Ta3NiC4 (Immm)

This crystal was built from Sc3NiC4 (Immm) by replacing Sc by Ta.

How was it computed?
Structure relaxed by PBEsol in the program VASP. Relaxed separately: the machine-learned potential PET-OMat-S.

Computing times, on virtual CPUs of a shared server
Method | k-points | One run
PBEsol (VASP) | 12×12×12 | 4.1 min on 2 CPUs
LAK (VASP) | 12×12×12 | 6.1 min on 8 CPUs
PET-OMat-S | n/a | under 1 s on 1 CPU
One run is the wall time to compute the 8-atom cell from scratch, at fixed geometry with those k-points, plus any analysis of its bands, orbitals and charges, which differs between methods.

The density of states is a broadened average over interpolated bands, and can be 20% or more from the value at the Fermi level itself. The properties listed below are for a state with no moment on Ni. The formation energy's elemental references include diamond-cubic C.

Where are the atoms?
Orthorhombic, Immm (No. 71), with a = 3.139 Å, b = 4.417 Å, c = 11.733 Å
C 8l (0, 0.331, 0.1316)
Ta 4j (1/2, 0, 0.1858), 2c (0, 0, 1/2)
Ni 2a (0, 0, 0)

What does the calculation predict?
Property | PBEsol | PET-OMat-S
Formation energy (eV/atom) | −0.189 | −0.176
Volume per atom (Å³) | 10.17 | 10.42
Bulk modulus (GPa) | n/a | 295
Density of states at E_F (states/eV per atom) | 0.40 | n/a

It has no band gap in PBEsol, and the states at the Fermi level are mainly Ta d and Ni d.

What is known of its stability?
At 0 K, PET-OMat-S finds no imaginary vibration in a supercell of 32 atoms.